Computed properties of InLiTe (Pnma)

This crystal was derived from NaLiTe (Pnma) by replacing Na by In.

We optimised the atoms and lattice with plane-wave PBEsol in VASP, keeping the symmetry. We then ran the hybrid HSE06@PBE (GPAW) on the result. For comparison we relaxed it with the machine-learned potential PET-OMat-S.

Computing times, on virtual CPUs of a shared server
Method | k-points | One run
PBEsol (VASP) | 4×7×4 | not given
HSE06@PBE (GPAW) | 2×4×2 | 2.1 min on 4 CPUs
PET-OMat-S | n/a | under 1 s on 1 CPU
One run is the wall time to compute the 12-atom cell from scratch, at fixed geometry with those k-points, plus any analysis of its bands, orbitals and charges, which differs between methods.

The cell's proportions changed by 30% as it relaxed. The HSE06@PBE k-mesh misses a band edge, which was reached by a step of 0.30 eV along the PBEsol bands. Spin-orbit coupling is left out of the properties listed below, though the crystal holds Te. In PBEsol, the conduction edge lies off the points of symmetry and was only roughly located, which at times puts the electron mass 10% or more off. In PBEsol, the valence edge lies off the points of symmetry and was only roughly located, which at times puts the hole mass 10% or more off.

The crystal is orthorhombic (Pnma). Its primitive cell in POSCAR format:
InLiTe
1.0
8.962 0 0
0 4.6153 0
0 0 7.48
Li In Te
4 4 4
Direct
0.6278 0.25 0.0737
0.1278 0.25 0.4263
0.3722 0.75 0.9263
0.8722 0.75 0.5737
0.4652 0.75 0.3628
0.0348 0.25 0.8628
0.9652 0.75 0.1372
0.5348 0.25 0.6372
0.8148 0.25 0.369
0.3148 0.25 0.131
0.6852 0.75 0.869
0.1852 0.75 0.631

Property | Method and value
Band gap (eV) | PBEsol gives 0.52, HSE06@PBE gives 0.84
Formation energy (eV/atom) | PBEsol gives −0.559, PET-OMat-S gives −0.600
Volume per atom (Å³) | PBEsol gives 25.78, PET-OMat-S gives 27.89
Bulk modulus (GPa) | PET-OMat-S gives 19
Harmonic-mean electron mass (m_e) | PBEsol gives 0.239
Harmonic-mean hole mass (m_e) | PBEsol gives 0.31

In PBEsol the gap is indirect; the valence edge is mainly Te p and In s.

At 0 K, PET-OMat-S finds no imaginary vibration in a supercell of 48 atoms.